Relaxed structures: WIr

In WIr, every Ir atom was replaced by Co, Cu or Rh. Each began in the structure of WIr, and the atoms and the lattice relaxed within its symmetry.

WIr (P4/mmm), relaxed in r2SCAN+rVV10 (our DFT code):
{"group": "P4/mmm", "cell": {"a": 2.75, "c": 3.906}, "sites": [["Ir", "1d", 0.5, 0.5, 0.5], ["W", "1a", 0, 0, 0]]}

WCo (P4/mmm), relaxed in r2SCAN+rVV10 (our DFT code):
{"group": "P4/mmm", "cell": {"a": 2.639, "c": 3.661}, "sites": [["Co", "1d", 0.5, 0.5, 0.5], ["W", "1a", 0, 0, 0]]}

WCu (P4/mmm), relaxed in r2SCAN (our DFT code):
{"group": "P4/mmm", "cell": {"a": 2.633, "c": 3.963}, "sites": [["Cu", "1d", 0.5, 0.5, 0.5], ["W", "1a", 0, 0, 0]]}

WCu (P4/mmm), relaxed in LDA (VASP):
{"group": "P4/mmm", "cell": {"a": 2.594, "c": 3.942}, "sites": [["Cu", "1d", 0.5, 0.5, 0.5], ["W", "1a", 0, 0, 0]]}

WCu (P4/mmm), relaxed in r2SCAN+rVV10 (our DFT code):
{"group": "P4/mmm", "cell": {"a": 2.676, "c": 3.789}, "sites": [["Cu", "1d", 0.5, 0.5, 0.5], ["W", "1a", 0, 0, 0]]}

WRh (P4/mmm), relaxed in r2SCAN+rVV10 (our DFT code):
{"group": "P4/mmm", "cell": {"a": 2.728, "c": 3.899}, "sites": [["Rh", "1d", 0.5, 0.5, 0.5], ["W", "1a", 0, 0, 0]]}

WCu (P4/mmm), held on the lattice of WIr, relaxed in r2SCAN (our DFT code):
{"group": "P4/mmm", "cell": {"a": 2.757, "c": 3.916}, "sites": [["Cu", "1d", 0.5, 0.5, 0.5], ["W", "1a", 0, 0, 0]]}

WCu (P4/mmm), held on the lattice of WIr, relaxed in PBEsol (our DFT code):
{"group": "P4/mmm", "cell": {"a": 2.747, "c": 3.901}, "sites": [["Cu", "1d", 0.5, 0.5, 0.5], ["W", "1a", 0, 0, 0]]}

WCu (P4/mmm), held on the lattice of WIr, relaxed in LDA (VASP):
{"group": "P4/mmm", "cell": {"a": 2.736, "c": 3.887}, "sites": [["Cu", "1d", 0.5, 0.5, 0.5], ["W", "1a", 0, 0, 0]]}

WCu (P4/mmm), held on the lattice of WIr, relaxed in r2SCAN+rVV10 (our DFT code):
{"group": "P4/mmm", "cell": {"a": 2.75, "c": 3.906}, "sites": [["Cu", "1d", 0.5, 0.5, 0.5], ["W", "1a", 0, 0, 0]]}
